Relaxed structures: MnCoNi6

Biaxial strain was applied to MnCoNi6 in the (001) plane. Positive strain is tensile. The atoms and the rest of the lattice relaxed, so that the only stress is the imposed one.

MnCoNi6 (P4/mmm), -1.6% biaxial strain in the (001) plane, spin-polarized, relaxed in PBEsol (VASP):
{"group": "P4/mmm", "cell": {"a": 3.429, "c": 7.131}, "sites": [["Co", "1b", 0, 0, 0.5], ["Mn", "1a", 0, 0, 0], ["Ni", "1c", 0.5, 0.5, 0], ["Ni", "1d", 0.5, 0.5, 0.5], ["Ni", "4i", 0, 0.5, 0.2553]]}

MnCoNi6 (P4/mmm), -0.8% biaxial strain in the (001) plane, spin-polarized, relaxed in PBEsol (VASP):
{"group": "P4/mmm", "cell": {"a": 3.457, "c": 7.069}, "sites": [["Co", "1b", 0, 0, 0.5], ["Mn", "1a", 0, 0, 0], ["Ni", "1c", 0.5, 0.5, 0], ["Ni", "1d", 0.5, 0.5, 0.5], ["Ni", "4i", 0, 0.5, 0.2554]]}

MnCoNi6 (P4/mmm), +0.8% biaxial strain in the (001) plane, spin-polarized, relaxed in PBEsol (VASP):
{"group": "P4/mmm", "cell": {"a": 3.512, "c": 6.943}, "sites": [["Co", "1b", 0, 0, 0.5], ["Mn", "1a", 0, 0, 0], ["Ni", "1c", 0.5, 0.5, 0], ["Ni", "1d", 0.5, 0.5, 0.5], ["Ni", "4i", 0, 0.5, 0.2558]]}

MnCoNi6 (P4/mmm), +1.6% biaxial strain in the (001) plane, spin-polarized, relaxed in PBEsol (VASP):
{"group": "P4/mmm", "cell": {"a": 3.54, "c": 6.879}, "sites": [["Co", "1b", 0, 0, 0.5], ["Mn", "1a", 0, 0, 0], ["Ni", "1c", 0.5, 0.5, 0], ["Ni", "1d", 0.5, 0.5, 0.5], ["Ni", "4i", 0, 0.5, 0.2559]]}

MnCoNi6 (P4/mmm), +1.6% biaxial strain in the (001) plane, other dimensions held, spin-polarized, relaxed in PBEsol (VASP):
{"group": "P4/mmm", "cell": {"a": 3.54, "c": 7.007}, "sites": [["Co", "1b", 0, 0, 0.5], ["Mn", "1a", 0, 0, 0], ["Ni", "1c", 0.5, 0.5, 0], ["Ni", "1d", 0.5, 0.5, 0.5], ["Ni", "4i", 0, 0.5, 0.2563]]}
